Relaxed structures: CrIr3

In CrIr3, one Ir atom in 24 was replaced by Mn or Fe. All runs used one cell of 32 atoms, in which the atoms and the lattice relaxed.

Mn substituting for Ir in CrIr3 (Pm-3m), 1 in 24, spin-polarized, relaxed in r2SCAN:
{"group": "P4/mmm", "cell": {"a": 7.629, "c": 7.578}, "sites": [["Cr", "4j", 0.2553, 0.2553, 0], ["Cr", "4k", 0.2493, 0.2493, 0.5], ["Ir", "1b", 0, 0, 0.5], ["Ir", "1c", 0.5, 0.5, 0], ["Ir", "1d", 0.5, 0.5, 0.5], ["Ir", "2e", 0, 0.5, 0.5], ["Ir", "2f", 0, 0.5, 0], ["Ir", "8s", 0, 0.2492, 0.2478], ["Ir", "8t", 0.2498, 0.5, 0.2508], ["Mn", "1a", 0, 0, 0]]}

Mn substituting for Ir in CrIr3 (Pm-3m), 1 in 24, spin-polarized, relaxed in PBEsol (doubtful):
{"group": "P4/mmm", "cell": {"a": 7.549, "c": 7.523}, "sites": [["Cr", "4j", 0.2496, 0.2496, 0], ["Cr", "4k", 0.2502, 0.2502, 0.5], ["Ir", "1b", 0, 0, 0.5], ["Ir", "1c", 0.5, 0.5, 0], ["Ir", "1d", 0.5, 0.5, 0.5], ["Ir", "2e", 0, 0.5, 0.5], ["Ir", "2f", 0, 0.5, 0], ["Ir", "8s", 0, 0.2481, 0.247], ["Ir", "8t", 0.2499, 0.5, 0.2503], ["Mn", "1a", 0, 0, 0]]}

Fe substituting for Ir in CrIr3 (Pm-3m), 1 in 24, spin-polarized, relaxed in r2SCAN:
{"group": "P4/mmm", "cell": {"a": 7.629, "c": 7.568}, "sites": [["Cr", "4j", 0.2552, 0.2552, 0], ["Cr", "4k", 0.2494, 0.2494, 0.5], ["Fe", "1a", 0, 0, 0], ["Ir", "1b", 0, 0, 0.5], ["Ir", "1c", 0.5, 0.5, 0], ["Ir", "1d", 0.5, 0.5, 0.5], ["Ir", "2e", 0, 0.5, 0.5], ["Ir", "2f", 0, 0.5, 0], ["Ir", "8s", 0, 0.2491, 0.2473], ["Ir", "8t", 0.2499, 0.5, 0.2506]]}

Fe substituting for Ir in CrIr3 (Pm-3m), 1 in 24, spin-polarized, relaxed in PBEsol (doubtful):
{"group": "P4/mmm", "cell": {"a": 7.547, "c": 7.517}, "sites": [["Cr", "4j", 0.249, 0.249, 0], ["Cr", "4k", 0.2502, 0.2502, 0.5], ["Fe", "1a", 0, 0, 0], ["Ir", "1b", 0, 0, 0.5], ["Ir", "1c", 0.5, 0.5, 0], ["Ir", "1d", 0.5, 0.5, 0.5], ["Ir", "2e", 0, 0.5, 0.5], ["Ir", "2f", 0, 0.5, 0], ["Ir", "8s", 0, 0.2477, 0.2462], ["Ir", "8t", 0.25, 0.5, 0.2502]]}
